Relaxed structures: LaYAl2O6

Biaxial strain was applied to LaYAl2O6 in the (001) plane. Positive strain is tensile. The atoms and the rest of the lattice relaxed, so that the only stress is the imposed one.

LaYAl2O6 (I-42m), -3% biaxial strain in the (001) plane, relaxed in PBE (VASP):
{"group": "I-42m", "cell": {"a": 5.158, "c": 7.788}, "sites": [["Al", "4d", 0, 0.5, 0.25], ["La", "2a", 0, 0, 0], ["O", "4c", 0, 0.5, 0], ["O", "8i", 0.1979, 0.1979, 0.7371], ["Y", "2b", 0, 0, 0.5]]}

LaYAl2O6 (I-42m), -1.5% biaxial strain in the (001) plane, relaxed in PBE (VASP):
{"group": "I-42m", "cell": {"a": 5.238, "c": 7.69}, "sites": [["Al", "4d", 0, 0.5, 0.25], ["La", "2a", 0, 0, 0], ["O", "4c", 0, 0.5, 0], ["O", "8i", 0.1988, 0.1988, 0.7378], ["Y", "2b", 0, 0, 0.5]]}

LaYAl2O6 (I-42m), +1.5% biaxial strain in the (001) plane, relaxed in PBE (VASP):
{"group": "I-42m", "cell": {"a": 5.397, "c": 7.519}, "sites": [["Al", "4d", 0, 0.5, 0.25], ["La", "2a", 0, 0, 0], ["O", "4c", 0, 0.5, 0], ["O", "8i", 0.199, 0.199, 0.7385], ["Y", "2b", 0, 0, 0.5]]}

LaYAl2O6 (I-42m), +3% biaxial strain in the (001) plane, relaxed in PBE (VASP):
{"group": "I-42m", "cell": {"a": 5.477, "c": 7.445}, "sites": [["Al", "4d", 0, 0.5, 0.25], ["La", "2a", 0, 0, 0], ["O", "4c", 0, 0.5, 0], ["O", "8i", 0.1982, 0.1982, 0.7386], ["Y", "2b", 0, 0, 0.5]]}

LaYAl2O6 (I-42m), +3% biaxial strain in the (001) plane, other dimensions held, relaxed in PBE (VASP):
{"group": "I-42m", "cell": {"a": 5.477, "c": 7.601}, "sites": [["Al", "4d", 0, 0.5, 0.25], ["La", "2a", 0, 0, 0], ["O", "4c", 0, 0.5, 0], ["O", "8i", 0.1967, 0.1967, 0.7383], ["Y", "2b", 0, 0, 0.5]]}
